Crystal record: LaAlY2O6 (P3m1)

This crystal was built from LaYO3 (P3m1; itself made from La2O3 by substitution) by replacing 50% of the La by Lu in an ordered pattern, then replacing Lu by Al.

Method
PBE: plane-wave DFT (VASP), gave the structure
HSE06@PBE: hybrid DFT (GPAW), at the PBE geometry
SevenNet-l3i5: machine-learned potential, relaxed for itself

Computing times, on virtual CPUs of a shared server
Method | k-points | One run
PBE (VASP) | 10×10×3 | not given
HSE06@PBE (GPAW) | 6×6×2 | 5.8 min on 6 CPUs
SevenNet-l3i5 | n/a | under 1 s on 1 CPU
One run is the wall time to compute the 10-atom cell from scratch, at fixed geometry with those k-points, plus any analysis of its bands, orbitals and charges, which differs between methods.

A machine-learned potential finds that this structure, once disturbed, distorts and gains at least 205 meV per atom.

Structure
The crystal is trigonal (P3m1). Its primitive cell in extended XYZ format, in Å:
10
Lattice="3.6459 0 0 -1.8229 3.1574 0 0 0 11.5817" pbc="T T T"
O 0 0 2.389
O 0 0 7.61
O 1.823 1.052 4.003
O 1.823 1.052 9.371
O 0 2.105 0.291
O 0 2.105 5.582
Y 1.823 1.052 1.661
Y 1.823 1.052 6.871
Al 0 0 4.245
La 0 0 10.096

La has 7 O at 2.23 to 2.75 Å; Al has 7 O at 1.86 to 2.49 Å.

Stability
At 0 K, SevenNet-l3i5 finds it unstable, with imaginary vibration at the zone centre (down to 167i cm⁻¹).

Properties
Band gap (eV): PBE gives 3.02, HSE06@PBE gives 4.53
Formation energy (eV/atom): PBE gives −3.103, SevenNet-l3i5 gives −3.079
Volume per atom (Å³): PBE gives 13.33, SevenNet-l3i5 gives 13.37
Harmonic-mean electron mass (m_e): PBE gives 0.583

In PBE the gap is indirect; the valence edge is mainly O p; the conduction edge is mainly Al s, O p and O s.